Computed properties of UPt2In (Fm-3m)

UPt2In was built from UNi2In (Fm-3m) by replacing Ni by Pt.

Our DFT code relaxed the cell in PBEsol, with our DFT code's soft PAW datasets, plane waves to 420 eV, Gaussian smearing of 0.1 eV. That geometry also served for the hybrid HSE06 (our DFT code).

Computing times, on virtual CPUs of a shared AMD EPYC server
Method | k-points | One run
PBEsol (our DFT code) | 10×10×10 | 40 s on 1 CPU
r2SCAN (VASP) | 10×10×10 | not given
r2SCAN+SOC (VASP) | 10×10×10 | not given
MS0 (VASP) | 10×10×10 | not given
HSE06 (our DFT code) | 8×8×8 | 2.7 min on 16 CPUs
One run is the wall time to compute the 4-atom cell from scratch, at fixed geometry with those k-points, plus any analysis of its bands, orbitals and charges, which differs between methods.

In compounds of U, Np and Pu the orbital moment opposes the spin and is usually the larger, so a spin moment doesn't compare with a measured moment. Several 5f metals to which DFT gives moments, such as δ-Pu and UAl2, really have no magnetic order. Spin-orbit coupling is strong in a 5f shell, and a method leaves it out unless its name or settings say otherwise. PBEsol: Without a Hubbard U, the 5f levels lie too near the Fermi level, and PBEsol's volumes for magnetic 5f compounds are typically 4 to 5% below the measured ones. HSE06: A partly filled 5f shell can settle in one of several states, which need not be the lowest, nor the same in every cell. HSE06 tends to make a metal's bands too wide and its moments too large, so a GGA is often nearer to measurement. Bulk UPt2In was computed with parallel spins. At its relaxed geometry under PBEsol, the lower of two antiparallel starts ends about 20 meV per magnetic atom lower, so the moment, gap and stability given are not the ground state's.

data_UPt2In
_symmetry_space_group_name_H-M 'Fm-3m'
_symmetry_Int_Tables_number 225
_cell_length_a 6.74
_cell_length_b 6.74
_cell_length_c 6.74
_cell_angle_alpha 90
_cell_angle_beta 90
_cell_angle_gamma 90
loop_
_atom_site_label
_atom_site_fract_x
_atom_site_fract_y
_atom_site_fract_z
Pt1 0.25 0.25 0.25
In1 0 0 0.5
U1 0 0 0

Method | Formation energy (eV/atom) | Spin moment per atom (μB) | Volume per atom (Å³) | Bulk modulus (GPa)
PBEsol | −0.483 | 0.41 | 19.14 | 162
HSE06 | n/a | 0.58 | n/a | n/a

It has no band gap in PBEsol, and the states at the Fermi level are mainly U f. It has none in HSE06 either. r2SCAN in the program VASP disagrees on the formation energy, giving −0.732 eV/atom.

At 0 K, PBEsol finds no imaginary vibration at the zone centre, though the machine-learned potential MACE-MPA-0 finds it unstable, with imaginary vibration in a supercell of 32 atoms (down to 29i cm⁻¹).